Relaxed structures: GaAl2As3

The amount of Si in GaAl2As3 was varied, by putting it in place of one Al atom in cells of 30 and 12 atoms. In each cell the atoms and the lattice relaxed.

GaAl2As3 (Imm2), relaxed in PBEsol (GPAW):
{"group": "Imm2", "cell": {"a": 4.024, "b": 12.065, "c": 5.683}, "sites": [["Al", "4d", 0, 0.1667, 0.0002], ["As", "2a", 0, 0, 0.751], ["As", "4d", 0, 0.333, 0.7493], ["Ga", "2b", 0, 0.5, 0.9999]]}

Si substituting for Al in GaAl2As3 (Imm2), 10% Si, relaxed in PBEsol (GPAW):
30
Lattice="6.019 6.0496 2.8389 6.0187 -6.049 2.8381 8.0168 -0.0002 -5.6592" pbc="T T T"
As 10.024 -2.024 -4.253
As 10.053 2.018 -4.247
Al 14.055 -4.013 -2.803
Ga 6.01 -0.013 -2.826
Ga 10.024 -0.016 -2.832
Ga 14.06 -0.021 -2.802
Al 14.018 4.029 -2.813
As 12.032 -3.992 -1.367
As 3.997 -0.016 -1.421
As 8.02 0.001 -1.407
As 12.032 -0.025 -1.362
As 16.075 0.003 -1.391
As 12.004 4.018 -1.407
Al 4.025 -2.014 0.003
Al 8.039 -2.015 -0.019
Si 12.034 -2.008 -0.003
Al 16.032 -2.019 -0.008
Al 4.04 1.993 -0.016
Al 7.983 2.002 0.007
Al 12.026 2.023 0.026
Al 16.044 2.032 0.013
As 6.043 -2.021 1.42
As 10.083 -2.02 1.395
As 13.981 -2.017 1.405
As 6.001 2.008 1.447
As 10.008 2.042 1.404
As 14.038 2.019 1.423
Ga 10.055 0.025 2.817
Ga 14.004 0.016 2.852
As 12.014 0.012 4.298

Si substituting for Al in GaAl2As3 (Imm2), 25% Si, relaxed in PBEsol (GPAW):
12
Lattice="4.0306 0.0062 -5.6561 4.0418 -0.0031 5.664 -2.0232 -5.9965 -2.8271" pbc="T T T"
As 1.996 -2.007 -4.271
Al 1.996 -3.997 -2.801
As -0.017 -4.007 -1.409
As 4.036 -3.933 -1.408
As 4.046 -0.041 -1.385
Ga 4.016 -5.987 0.026
Al -0.004 -2.006 -0.013
Si 4.048 -1.992 0.014
As 2.003 -5.994 1.443
As 2.043 -2.007 1.364
Al 2.033 -3.981 2.833
Ga 2.04 -0.022 2.832
